Orthorhombic STiO4 from first principles

STiO4 was modelled from TeGeO4 (Cmmm; itself made from GeO2 by substitution) by replacing Ge by Ti, then replacing Te by S.

PBEsol: plane-wave DFT (VASP), gave the structure
PET-MAD-S 1.6: machine-learned potential, relaxed for itself

Computing times, on virtual CPUs of a shared server
Method | k-points | One run
PBEsol (VASP) | 9×9×13 | 2.9 min on 2 CPUs
PET-MAD-S 1.6 | n/a | under 1 s on 1 CPU
One run is the wall time to compute the 6-atom cell from scratch, at fixed geometry with those k-points, plus any analysis of its bands, orbitals and charges, which differs between methods.

A machine-learned potential finds that this structure, once disturbed, distorts and gains at least 447 meV per atom. The formation energy's elemental references include the S8 molecule.

Property | Method and value
Band gap (eV) | PBEsol gives 0.04
Formation energy (eV/atom) | PBEsol gives −1.651
Volume per atom (Å³) | PBEsol gives 10.04, PET-MAD-S 1.6 gives 10.02
Bulk modulus (GPa) | PET-MAD-S 1.6 gives 172

At 0 K, PET-MAD-S 1.6 finds it unstable, with imaginary vibration at the zone centre (down to 599i cm⁻¹).

The crystal is orthorhombic (Cmmm). Its primitive cell in fractional coordinates:
a, b, c = 4.535, 4.535, 2.931 Å; α, β, γ = 90°, 90°, 90.83°
O 0.3058 0.6942 0
O 0.7985 0.7985 0.5
O 0.6942 0.3058 0
O 0.2015 0.2015 0.5
Ti 0 0 0
S 0.5 0.5 0.5

Ti has 6 O at 1.95 to 1.97 Å; S has 6 O at 1.90 to 1.93 Å.